Relaxed structures: HfSnPt2Se8

A uniaxial stress strained HfSnPt2Se8 along [100]. Positive strain is tensile. Indices refer to the conventional cell of the ordered crystal (P2/m). The atoms and the rest of the lattice relaxed, so that the only stress is the imposed one.

HfSnPt2Se8 (P2/m), relaxed in LDA (VASP):
{"group": "P2/m", "cell": {"a": 6.347, "b": 3.749, "c": 11.089, "beta": 90.4}, "sites": [["Hf", "1h", 0.5, 0.5, 0.5], ["Pt", "1a", 0, 0, 0], ["Pt", "1c", 0, 0, 0.5], ["Se", "2m", 0.3115, 0, 0.8619], ["Se", "2m", 0.3234, 0, 0.3627], ["Se", "2n", 0.1469, 0.5, 0.1235], ["Se", "2n", 0.1479, 0.5, 0.6284], ["Sn", "1e", 0.5, 0.5, 0]]}

HfSnPt2Se8 (P2/m), relaxed in vdW-DF-cx (SIESTA):
{"group": "P2/m", "cell": {"a": 6.411, "b": 3.785, "c": 11.61, "beta": 90.27}, "sites": [["Hf", "1h", 0.5, 0.5, 0.5], ["Pt", "1a", 0, 0, 0], ["Pt", "1c", 0, 0, 0.5], ["Se", "2m", 0.3133, 0, 0.865], ["Se", "2m", 0.3253, 0, 0.3663], ["Se", "2n", 0.1476, 0.5, 0.1226], ["Se", "2n", 0.1493, 0.5, 0.6263], ["Sn", "1e", 0.5, 0.5, 0]]}

HfSnPt2Se8 (P2/m), -2.4% uniaxial strain along [100], relaxed in r2SCAN+D3(BJ) (our DFT code):
{"group": "P2/m", "cell": {"a": 6.232, "b": 3.778, "c": 11.945, "beta": 91.01}, "sites": [["Hf", "1h", 0.5, 0.5, 0.5], ["Pt", "1a", 0, 0, 0], ["Pt", "1c", 0, 0, 0.5], ["Se", "2m", 0.3142, 0, 0.8707], ["Se", "2m", 0.3229, 0, 0.3699], ["Se", "2n", 0.1463, 0.5, 0.6217], ["Se", "2n", 0.1484, 0.5, 0.1169], ["Sn", "1e", 0.5, 0.5, 0]]}

HfSnPt2Se8 (P2/m), -2.4% uniaxial strain along [100], relaxed in rVV10 (our DFT code):
{"group": "P2/m", "cell": {"a": 6.381, "b": 3.862, "c": 11.771, "beta": 90.84}, "sites": [["Hf", "1h", 0.5, 0.5, 0.5], ["Pt", "1a", 0, 0, 0], ["Pt", "1c", 0, 0, 0.5], ["Se", "2m", 0.3139, 0, 0.8657], ["Se", "2m", 0.3257, 0, 0.3664], ["Se", "2n", 0.1475, 0.5, 0.1208], ["Se", "2n", 0.1482, 0.5, 0.6256], ["Sn", "1e", 0.5, 0.5, 0]]}

HfSnPt2Se8 (P2/m), -2.4% uniaxial strain along [100], relaxed in LDA (VASP):
{"group": "P2/m", "cell": {"a": 6.196, "b": 3.767, "c": 11.24, "beta": 91.25}, "sites": [["Hf", "1h", 0.5, 0.5, 0.5], ["Pt", "1a", 0, 0, 0], ["Pt", "1c", 0, 0, 0.5], ["Se", "2m", 0.3118, 0, 0.8619], ["Se", "2m", 0.3237, 0, 0.3626], ["Se", "2n", 0.1474, 0.5, 0.123], ["Se", "2n", 0.1475, 0.5, 0.6286], ["Sn", "1e", 0.5, 0.5, 0]]}

HfSnPt2Se8 (P2/m), -2.4% uniaxial strain along [100], relaxed in HSE06+D3(BJ) (our DFT code):
{"group": "P2/m", "cell": {"a": 6.154, "b": 3.743, "c": 11.397, "beta": 91.21}, "sites": [["Hf", "1h", 0.5, 0.5, 0.5], ["Pt", "1a", 0, 0, 0], ["Pt", "1c", 0, 0, 0.5], ["Se", "2m", 0.3139, 0, 0.8649], ["Se", "2m", 0.3218, 0, 0.3632], ["Se", "2n", 0.1455, 0.5, 0.6272], ["Se", "2n", 0.1491, 0.5, 0.1212], ["Sn", "1e", 0.5, 0.5, 0]]}

HfSnPt2Se8 (P2/m), -2.4% uniaxial strain along [100], relaxed in vdW-DF-cx (SIESTA):
{"group": "P2/m", "cell": {"a": 6.257, "b": 3.804, "c": 11.735, "beta": 91.23}, "sites": [["Hf", "1h", 0.5, 0.5, 0.5], ["Pt", "1a", 0, 0, 0], ["Pt", "1c", 0, 0, 0.5], ["Se", "2m", 0.3133, 0, 0.8648], ["Se", "2m", 0.3252, 0, 0.3659], ["Se", "2n", 0.1484, 0.5, 0.1224], ["Se", "2n", 0.1496, 0.5, 0.6268], ["Sn", "1e", 0.5, 0.5, 0]]}

HfSnPt2Se8 (P2/m), -1.2% uniaxial strain along [100], relaxed in r2SCAN+D3(BJ) (our DFT code):
{"group": "P2/m", "cell": {"a": 6.308, "b": 3.768, "c": 11.892, "beta": 90.52}, "sites": [["Hf", "1h", 0.5, 0.5, 0.5], ["Pt", "1a", 0, 0, 0], ["Pt", "1c", 0, 0, 0.5], ["Se", "2m", 0.3143, 0, 0.8709], ["Se", "2m", 0.323, 0, 0.3702], ["Se", "2n", 0.1461, 0.5, 0.6215], ["Se", "2n", 0.1479, 0.5, 0.1169], ["Sn", "1e", 0.5, 0.5, 0]]}

HfSnPt2Se8 (P2/m), -1.2% uniaxial strain along [100], relaxed in rVV10 (our DFT code):
{"group": "P2/m", "cell": {"a": 6.46, "b": 3.853, "c": 11.706, "beta": 90.37}, "sites": [["Hf", "1h", 0.5, 0.5, 0.5], ["Pt", "1a", 0, 0, 0], ["Pt", "1c", 0, 0, 0.5], ["Se", "2m", 0.3139, 0, 0.8657], ["Se", "2m", 0.3258, 0, 0.3665], ["Se", "2n", 0.1471, 0.5, 0.1209], ["Se", "2n", 0.1481, 0.5, 0.6254], ["Sn", "1e", 0.5, 0.5, 0]]}

HfSnPt2Se8 (P2/m), -1.2% uniaxial strain along [100], relaxed in LDA (VASP):
{"group": "P2/m", "cell": {"a": 6.272, "b": 3.758, "c": 11.167, "beta": 90.81}, "sites": [["Hf", "1h", 0.5, 0.5, 0.5], ["Pt", "1a", 0, 0, 0], ["Pt", "1c", 0, 0, 0.5], ["Se", "2m", 0.3117, 0, 0.8619], ["Se", "2m", 0.3236, 0, 0.3627], ["Se", "2n", 0.1471, 0.5, 0.1232], ["Se", "2n", 0.1476, 0.5, 0.6285], ["Sn", "1e", 0.5, 0.5, 0]]}

HfSnPt2Se8 (P2/m), -1.2% uniaxial strain along [100], relaxed in HSE06+D3(BJ) (our DFT code):
{"group": "P2/m", "cell": {"a": 6.23, "b": 3.733, "c": 11.342, "beta": 90.71}, "sites": [["Hf", "1h", 0.5, 0.5, 0.5], ["Pt", "1a", 0, 0, 0], ["Pt", "1c", 0, 0, 0.5], ["Se", "2m", 0.3141, 0, 0.8651], ["Se", "2m", 0.3219, 0, 0.3634], ["Se", "2n", 0.1454, 0.5, 0.6269], ["Se", "2n", 0.1487, 0.5, 0.1212], ["Sn", "1e", 0.5, 0.5, 0]]}

HfSnPt2Se8 (P2/m), -1.2% uniaxial strain along [100], relaxed in vdW-DF-cx (SIESTA):
{"group": "P2/m", "cell": {"a": 6.334, "b": 3.794, "c": 11.678, "beta": 90.73}, "sites": [["Hf", "1h", 0.5, 0.5, 0.5], ["Pt", "1a", 0, 0, 0], ["Pt", "1c", 0, 0, 0.5], ["Se", "2m", 0.3133, 0, 0.8649], ["Se", "2m", 0.3253, 0, 0.3662], ["Se", "2n", 0.1479, 0.5, 0.1224], ["Se", "2n", 0.1493, 0.5, 0.6265], ["Sn", "1e", 0.5, 0.5, 0]]}

HfSnPt2Se8 (P2/m), +1.2% uniaxial strain along [100], relaxed in r2SCAN+D3(BJ) (our DFT code):
{"group": "P2/m", "cell": {"a": 6.462, "b": 3.751, "c": 11.778, "beta": 90.29}, "sites": [["Hf", "1h", 0.5, 0.5, 0.5], ["Pt", "1a", 0, 0, 0], ["Pt", "1c", 0, 0, 0.5], ["Se", "2m", 0.314, 0, 0.1287], ["Se", "2m", 0.3226, 0, 0.6291], ["Se", "2n", 0.1462, 0.5, 0.3791], ["Se", "2n", 0.1472, 0.5, 0.8829], ["Sn", "1e", 0.5, 0.5, 0]]}

HfSnPt2Se8 (P2/m), +1.2% uniaxial strain along [100], relaxed in rVV10 (our DFT code):
{"group": "P2/m", "cell": {"a": 6.617, "b": 3.837, "c": 11.546, "beta": 90.38}, "sites": [["Hf", "1h", 0.5, 0.5, 0.5], ["Pt", "1a", 0, 0, 0], ["Pt", "1c", 0, 0, 0.5], ["Se", "2m", 0.3135, 0, 0.1345], ["Se", "2m", 0.3256, 0, 0.6334], ["Se", "2n", 0.1465, 0.5, 0.8785], ["Se", "2n", 0.1486, 0.5, 0.3748], ["Sn", "1e", 0.5, 0.5, 0]]}

HfSnPt2Se8 (P2/m), +1.2% uniaxial strain along [100], relaxed in LDA (VASP):
{"group": "P2/m", "cell": {"a": 6.424, "b": 3.741, "c": 11.006, "beta": 90.03}, "sites": [["Hf", "1h", 0.5, 0.5, 0.5], ["Pt", "1a", 0, 0, 0], ["Pt", "1c", 0, 0, 0.5], ["Se", "2m", 0.3112, 0, 0.8617], ["Se", "2m", 0.3231, 0, 0.3628], ["Se", "2n", 0.1467, 0.5, 0.1238], ["Se", "2n", 0.1482, 0.5, 0.6283], ["Sn", "1e", 0.5, 0.5, 0]]}

HfSnPt2Se8 (P2/m), +1.2% uniaxial strain along [100], relaxed in HSE06+D3(BJ) (our DFT code):
{"group": "P2/m", "cell": {"a": 6.381, "b": 3.717, "c": 11.217, "beta": 90.09}, "sites": [["Hf", "1h", 0.5, 0.5, 0.5], ["Pt", "1a", 0, 0, 0], ["Pt", "1c", 0, 0, 0.5], ["Se", "2m", 0.3139, 0, 0.1347], ["Se", "2m", 0.3213, 0, 0.6361], ["Se", "2n", 0.1457, 0.5, 0.3735], ["Se", "2n", 0.1484, 0.5, 0.8786], ["Sn", "1e", 0.5, 0.5, 0]]}

HfSnPt2Se8 (P2/m), +1.2% uniaxial strain along [100], relaxed in vdW-DF-cx (SIESTA):
{"group": "P2/m", "cell": {"a": 6.488, "b": 3.775, "c": 11.544, "beta": 90.13}, "sites": [["Hf", "1h", 0.5, 0.5, 0.5], ["Pt", "1a", 0, 0, 0], ["Pt", "1c", 0, 0, 0.5], ["Se", "2m", 0.313, 0, 0.135], ["Se", "2m", 0.3251, 0, 0.6335], ["Se", "2n", 0.1473, 0.5, 0.8772], ["Se", "2n", 0.1494, 0.5, 0.3739], ["Sn", "1e", 0.5, 0.5, 0]]}

HfSnPt2Se8 (P2/m), +2.4% uniaxial strain along [100], relaxed in r2SCAN+D3(BJ) (our DFT code):
{"group": "P2/m", "cell": {"a": 6.539, "b": 3.744, "c": 11.711, "beta": 90.61}, "sites": [["Hf", "1h", 0.5, 0.5, 0.5], ["Pt", "1a", 0, 0, 0], ["Pt", "1c", 0, 0, 0.5], ["Se", "2m", 0.3137, 0, 0.1286], ["Se", "2m", 0.3221, 0, 0.6288], ["Se", "2n", 0.1465, 0.5, 0.3793], ["Se", "2n", 0.147, 0.5, 0.8827], ["Sn", "1e", 0.5, 0.5, 0]]}

HfSnPt2Se8 (P2/m), +2.4% uniaxial strain along [100], relaxed in rVV10 (our DFT code):
{"group": "P2/m", "cell": {"a": 6.696, "b": 3.832, "c": 11.443, "beta": 90.66}, "sites": [["Hf", "1h", 0.5, 0.5, 0.5], ["Pt", "1a", 0, 0, 0], ["Pt", "1c", 0, 0, 0.5], ["Se", "2m", 0.313, 0, 0.1349], ["Se", "2m", 0.3254, 0, 0.6336], ["Se", "2n", 0.1464, 0.5, 0.8779], ["Se", "2n", 0.1492, 0.5, 0.3748], ["Sn", "1e", 0.5, 0.5, 0]]}

HfSnPt2Se8 (P2/m), +2.4% uniaxial strain along [100], relaxed in LDA (VASP):
{"group": "P2/m", "cell": {"a": 6.5, "b": 3.734, "c": 10.92, "beta": 90.32}, "sites": [["Hf", "1h", 0.5, 0.5, 0.5], ["Pt", "1a", 0, 0, 0], ["Pt", "1c", 0, 0, 0.5], ["Se", "2m", 0.3109, 0, 0.1384], ["Se", "2m", 0.3227, 0, 0.6372], ["Se", "2n", 0.1465, 0.5, 0.8757], ["Se", "2n", 0.1486, 0.5, 0.3718], ["Sn", "1e", 0.5, 0.5, 0]]}

HfSnPt2Se8 (P2/m), +2.4% uniaxial strain along [100], relaxed in HSE06+D3(BJ) (our DFT code):
{"group": "P2/m", "cell": {"a": 6.457, "b": 3.709, "c": 11.145, "beta": 90.46}, "sites": [["Hf", "1h", 0.5, 0.5, 0.5], ["Pt", "1a", 0, 0, 0], ["Pt", "1c", 0, 0, 0.5], ["Se", "2m", 0.3137, 0, 0.1347], ["Se", "2m", 0.321, 0, 0.636], ["Se", "2n", 0.146, 0.5, 0.3737], ["Se", "2n", 0.1482, 0.5, 0.8784], ["Sn", "1e", 0.5, 0.5, 0]]}

HfSnPt2Se8 (P2/m), +2.4% uniaxial strain along [100], relaxed in vdW-DF-cx (SIESTA):
{"group": "P2/m", "cell": {"a": 6.565, "b": 3.769, "c": 11.439, "beta": 90.42}, "sites": [["Hf", "1h", 0.5, 0.5, 0.5], ["Pt", "1a", 0, 0, 0], ["Pt", "1c", 0, 0, 0.5], ["Se", "2m", 0.3124, 0, 0.1354], ["Se", "2m", 0.3248, 0, 0.6337], ["Se", "2n", 0.1473, 0.5, 0.8767], ["Se", "2n", 0.1501, 0.5, 0.3738], ["Sn", "1e", 0.5, 0.5, 0]]}

HfSnPt2Se8 (P2/m), +2.4% uniaxial strain along [100], other dimensions held, relaxed in r2SCAN+D3(BJ) (our DFT code):
{"group": "P2/m", "cell": {"a": 6.539, "b": 3.759, "c": 11.839, "beta": 90.07}, "sites": [["Hf", "1h", 0.5, 0.5, 0.5], ["Pt", "1a", 0, 0, 0], ["Pt", "1c", 0, 0, 0.5], ["Se", "2m", 0.3113, 0, 0.873], ["Se", "2m", 0.3196, 0, 0.3728], ["Se", "2n", 0.1483, 0.5, 0.6194], ["Se", "2n", 0.1486, 0.5, 0.116], ["Sn", "1e", 0.5, 0.5, 0]]}

HfSnPt2Se8 (P2/m), +2.4% uniaxial strain along [100], other dimensions held, relaxed in rVV10 (our DFT code):
{"group": "P2/m", "cell": {"a": 6.696, "b": 3.844, "c": 11.636, "beta": 90.05}, "sites": [["Hf", "1h", 0.5, 0.5, 0.5], ["Pt", "1a", 0, 0, 0], ["Pt", "1c", 0, 0, 0.5], ["Se", "2m", 0.3107, 0, 0.1325], ["Se", "2m", 0.3227, 0, 0.6312], ["Se", "2n", 0.1477, 0.5, 0.8796], ["Se", "2n", 0.1504, 0.5, 0.3765], ["Sn", "1e", 0.5, 0.5, 0]]}

HfSnPt2Se8 (P2/m), +2.4% uniaxial strain along [100], other dimensions held, relaxed in LDA (VASP):
{"group": "P2/m", "cell": {"a": 6.5, "b": 3.749, "c": 11.089, "beta": 90.36}, "sites": [["Hf", "1h", 0.5, 0.5, 0.5], ["Pt", "1a", 0, 0, 0], ["Pt", "1c", 0, 0, 0.5], ["Se", "2m", 0.3084, 0, 0.864], ["Se", "2m", 0.3199, 0, 0.3653], ["Se", "2n", 0.1479, 0.5, 0.1226], ["Se", "2n", 0.1499, 0.5, 0.6264], ["Sn", "1e", 0.5, 0.5, 0]]}

HfSnPt2Se8 (P2/m), +2.4% uniaxial strain along [100], other dimensions held, relaxed in HSE06+D3(BJ) (our DFT code):
{"group": "P2/m", "cell": {"a": 6.457, "b": 3.725, "c": 11.282, "beta": 90.31}, "sites": [["Hf", "1h", 0.5, 0.5, 0.5], ["Pt", "1a", 0, 0, 0], ["Pt", "1c", 0, 0, 0.5], ["Se", "2m", 0.311, 0, 0.8673], ["Se", "2m", 0.3181, 0, 0.3659], ["Se", "2n", 0.1478, 0.5, 0.6249], ["Se", "2n", 0.1499, 0.5, 0.1203], ["Sn", "1e", 0.5, 0.5, 0]]}

HfSnPt2Se8 (P2/m), +2.4% uniaxial strain along [100], other dimensions held, relaxed in vdW-DF-cx (SIESTA):
{"group": "P2/m", "cell": {"a": 6.565, "b": 3.785, "c": 11.611, "beta": 90.27}, "sites": [["Hf", "1h", 0.5, 0.5, 0.5], ["Pt", "1a", 0, 0, 0], ["Pt", "1c", 0, 0, 0.5], ["Se", "2m", 0.3098, 0, 0.8668], ["Se", "2m", 0.3219, 0, 0.3687], ["Se", "2n", 0.1488, 0.5, 0.1216], ["Se", "2n", 0.1517, 0.5, 0.6246], ["Sn", "1e", 0.5, 0.5, 0]]}
